Ta2WMo5N8 (P3m1)

The starting structure is that of MoN (P6_3/mmc), with 1/8 of the Mo replaced by W and 1/4 of the Mo replaced by Ta in one ordered arrangement.

Method
The geometry is from r2SCAN (our DFT code, 500 eV cutoff) under symmetry constraints. Values from PBEsol (our DFT code) and the machine-learned potential PET-MAD-S 1.6 follow a separate relaxation.

Computing times, on virtual CPUs of a shared AMD EPYC server
Method | k-points | One run
r2SCAN (our DFT code) | 14×14×2 | 1.8 min on 1 CPU
r2SCAN (VASP) | 14×14×2 | not given
PBEsol (our DFT code) | 14×14×2 | 60 s on 1 CPU
MS0 (VASP) | 14×14×2 | not given
r2SCAN+SOC (our DFT code) | 14×14×2 | 2.5 min on 2 CPUs
HSE06 (our DFT code) | 13×13×2 | 60 s on 12 CPUs
HSE12 (our DFT code) | 13×13×2 | 82 s on 12 CPUs
PET-MAD-S 1.6 | n/a | under 1 s on 1 CPU
PBEsol+DMFT (w2dynamics) | 14×14×2 | not given
One run is the wall time to compute the 16-atom cell from scratch, at fixed geometry with those k-points, plus any analysis of its bands, orbitals and charges, which differs between methods. DMFT's k-points and times are for primitive cells, which can have fewer atoms, and one run covers its bands and all the iterations of its loop.

The density of states is a broadened average over interpolated bands, and can be 20% or more from the value at the Fermi level itself. The k-mesh alone can make changes of about 3% in the density of states, so its trend here is hardly resolved.

Structure
data_Ta2WMo5N8
_symmetry_space_group_name_H-M 'P3m1'
_symmetry_Int_Tables_number 156
_cell_length_a 2.856
_cell_length_b 2.856
_cell_length_c 23.052
_cell_angle_alpha 90
_cell_angle_beta 90
_cell_angle_gamma 120
loop_
_atom_site_label
_atom_site_fract_x
_atom_site_fract_y
_atom_site_fract_z
N1 0.3333 0.6667 0.1846
N2 0.6667 0.3333 0.317
N3 0.6667 0.3333 0.4374
N4 0.3333 0.6667 0.0648
N5 0.3333 0.6667 0.685
N6 0.6667 0.3333 0.8133
N7 0.6667 0.3333 0.9324
N8 0.3333 0.6667 0.5654
Mo1 0 0 0.1247
Mo2 0 0 0.3771
Mo3 0 0 0.6259
Mo4 0 0 0.8724
Mo5 0 0 0.7491
Ta1 0 0 0.2509
Ta2 0 0 0.9986
W1 0 0 0.5014

Properties
Method | Formation energy (eV/atom) | Bulk modulus (GPa) | Density of states within 0.4 eV of E_F (states/eV per atom) | Shear modulus (GPa)
r2SCAN | −0.595 | n/a | 0.34 | n/a
PBEsol | −0.685 | 378 | 0.36 | 234
PET-MAD-S 1.6 | −0.603 | 268 | n/a | 165

Stability
At 0 K, PBEsol finds no imaginary vibration at the zone centre, though PET-MAD-S 1.6 finds it unstable, with imaginary vibration in a supercell of 64 atoms (down to 144i cm⁻¹).